Magnetic moments of RbIn2CrF10 (Pmma)

The starting structure is that of RbIn3F10 (Pmma), with the In on one of its sites replaced by Cr.

Method
VASP relaxed the atoms and the lattice in PBE+U, with PBE PAW potentials (F, Cr_pv, Rb_sv, In_d), a 520 eV cutoff, Gaussian smearing of 0.05 eV, U = 3.7 eV on Cr d and 3×3×4 k-points along the computed cell's own vectors. r2SCAN was run once at that geometry, with no U, from the same starting spins. Its potential for Cr has the 3p shell in the core. The spins are collinear and spin–orbit coupling is left out, so no moment has an orbital part. An atom's moment is the part within a sphere round it, so the atoms' moments needn't add up to the cell's. In a test, such moments on V to Ni lay typically 0.2 to 0.4 μB from measured ordered moments. In a test, a search of spin orders like the one below ended with antiparallel spins for three in four known antiferromagnets, and with parallel ones for seven in eight ferromagnets.

Computing times, on virtual CPUs of a shared server
Method | k-points | Work | Runs | Total CPU time
PBE+U (VASP) | 3×3×4 | 1 cell of 28 atoms, relaxed | 5 | 4.5 h
r2SCAN (VASP) | 3×3×4 | 1 cell of 28 atoms, fixed geometry | 1 | 3.5 h
A total includes any relaxation, mostly from another method's geometry, and further runs for band edges, spin states, other properties or references, whose cells and meshes can differ.

The PBE+U formation energy is against the pure elements, each relaxed by the same method but with no U on Cr. It includes the fitted corrections of Wang et al. (2021) that the Materials Project uses: −0.462 eV for each F and −1.999 eV for each Cr. In a test on known compounds, such values lay typically 0.05 eV per atom from measured enthalpies, and over 0.18 in one case of ten. It doesn't show whether the crystal is stable against other compounds.

Structure
The crystal is orthorhombic (Pmma). Its 28-atom cell in fractional coordinates:
a, b, c = 8.014, 7.763, 6.743 Å; α, β, γ = 90°, 90°, 90°
F 0.0408 0.1876 0.187
F 0.4592 0.8124 0.187
F 0.9592 0.1876 0.813
F 0.5408 0.8124 0.813
F 0.4592 0.1876 0.187
F 0.0408 0.8124 0.187
F 0.5408 0.1876 0.813
F 0.9592 0.8124 0.813
F 0 0 0.5
F 0.5 0 0.5
F 0.75 0 0.057
F 0.25 0 0.943
F 0.9614 0.5 0.6803
F 0.5386 0.5 0.6803
F 0.0386 0.5 0.3197
F 0.4614 0.5 0.3197
F 0.75 0.714 0.4145
F 0.75 0.286 0.4145
F 0.25 0.714 0.5855
F 0.25 0.286 0.5855
Cr 0.5 0 0
Cr 0 0 0
Rb 0.75 0.5 0.0224
Rb 0.25 0.5 0.9776
In 0.5 0.2688 0.5
In 0 0.7312 0.5
In 0 0.2688 0.5
In 0.5 0.7312 0.5

Spin moments in μB, in the same order of atoms:
PBE+U: 0.00 0.00 0.00 0.00 0.00 0.00 0.00 0.00 0.00 0.00 0.00 0.00 0.00 0.00 0.00 0.00 0.00 0.00 0.00 0.00 2.92 −2.92 0.00 0.00 0.00 0.00 0.00 0.00
r2SCAN: −0.01 0.01 −0.01 0.01 0.01 −0.01 0.01 −0.01 0.00 0.00 0.00 0.00 0.00 0.00 0.00 0.00 0.00 0.00 0.00 0.00 2.87 −2.87 0.00 0.00 0.00 0.00 0.00 0.00

Results
Net spin moment of the 28-atom cell: PBE+U gives 0.00 μB, r2SCAN gives 0.00 μB
Formation energy: PBE+U gives −2.944 eV/atom
Volume: PBE+U gives 14.98 Å³ per atom

In PBE+U the state given has antiparallel spins that cancel, and a gap at the computed k-points. Its spins started with sizes of 4 μB on Cr. The crystal was first relaxed from a start with parallel spins, and one other pattern of signs was then tried at that geometry. That lay 4 meV per atom of Cr below the first state, so it was relaxed in its turn and is the one given. The first had parallel spins, with a net moment of 6.00 μB for this cell. So small a difference leaves the true order open. The relaxation kept the symmetry of the atoms and their starting spins. Any distortions of under 0.02 Å were then averaged out.